Relaxed structures: Zr2NbC2N

Films of Zr2NbC2N with (10-10) faces were cut to different thicknesses. Each has the bulk's composition, and bare surfaces. Indices refer to the conventional cell of the ordered crystal (P-3m1). The in-plane lattice was held at the bulk's, and all atoms relaxed.

The (10-10) surface of Zr2NbC2N (P-3m1), 5.6 Å film, relaxed in PBEsol:
12
Lattice="3.23 0 0 0 7.8568 0 0 0 17.6622" pbc="T T F"
Zr 0 2.558 6.746
C 0 6.771 6.683
N 1.615 3.765 7.428
Nb 1.615 7.749 7.468
Zr 0 5.248 8.182
C 0 1.31 8.448
C 1.615 6.547 9.215
Zr 1.615 2.608 9.48
Nb 0 0.108 10.194
N 0 4.092 10.234
Zr 1.615 5.299 10.917
C 1.615 1.086 10.979

The (10-10) surface of Zr2NbC2N (P-3m1), 8.4 Å film, relaxed in PBEsol:
18
Lattice="3.23 0 0 0 7.8568 0 0 0 20.4596" pbc="T T F"
Zr 0 2.582 6.684
C 0 6.748 6.712
N 1.615 3.78 7.442
Nb 1.615 7.751 7.481
Zr 0 5.242 8.239
C 0 1.328 8.389
C 1.615 6.601 9.247
Zr 1.615 2.559 9.386
Nb 0 0 10.23
N 0 3.928 10.23
Zr 1.615 5.298 11.073
C 1.615 1.255 11.213
C 0 6.529 12.071
Zr 0 2.615 12.221
Nb 1.615 0.105 12.978
N 1.615 4.076 13.017
C 0 1.109 13.747
Zr 0 5.275 13.775

The (10-10) surface of Zr2NbC2N (P-3m1), 11.2 Å film, relaxed in PBEsol:
24
Lattice="3.23 0 0 0 7.8568 0 0 0 23.2569" pbc="T T F"
Zr 0 2.602 6.676
C 0 6.745 6.712
N 1.615 3.793 7.432
Nb 1.615 7.756 7.467
Zr 0 5.263 8.256
C 0 1.328 8.372
C 1.615 6.6 9.257
Zr 1.615 2.559 9.363
Nb 0 0.007 10.231
N 0 3.93 10.246
Zr 1.615 5.294 11.105
C 1.615 1.264 11.19
C 0 6.593 12.067
Zr 0 2.563 12.152
N 1.615 3.927 13.011
Nb 1.615 7.849 13.026
Zr 0 5.298 13.894
C 0 1.257 14
C 1.615 6.529 14.885
Zr 1.615 2.593 15.001
Nb 0 0.101 15.79
N 0 4.064 15.825
C 1.615 1.111 16.545
Zr 1.615 5.255 16.581
